Relaxed structures: CoSi2

Films of CoSi2 with (111) faces were cut to different thicknesses. Each has the bulk's composition, and bare surfaces. The in-plane lattice was held at the bulk's, and all atoms relaxed.

The (111) surface of CoSi2 (Fm-3m), 9.2 Å film, relaxed in PBEsol (GPAW):
9
Lattice="3.7664 0 0 -1.8832 3.2618 0 0 0 20.6685" pbc="T T F"
Si 0 0 6.522
Co 1.883 1.087 7.204
Si 0 2.175 8.024
Si 1.883 1.087 9.506
Co 0 2.175 10.334
Si 0 0 11.163
Si 0 2.175 12.644
Co 0 0 13.465
Si 1.883 1.087 14.146

The (111) surface of CoSi2 (Fm-3m), 18.4 Å film, relaxed in PBEsol (GPAW):
18
Lattice="3.7664 0 0 -1.8832 3.2618 0 0 0 29.8707" pbc="T T F"
Si 0 0 6.539
Co 1.883 1.087 7.219
Si 0 2.175 8.011
Si 1.883 1.087 9.512
Co 0 2.175 10.32
Si 0 0 11.093
Si 0 2.175 12.624
Co 0 0 13.402
Si 1.883 1.087 14.162
Si 0 0 15.709
Co 1.883 1.087 16.468
Si 0 2.175 17.247
Si 1.883 1.087 18.778
Co 0 2.175 19.551
Si 0 0 20.359
Si 0 2.175 21.86
Co 0 0 22.652
Si 1.883 1.087 23.332
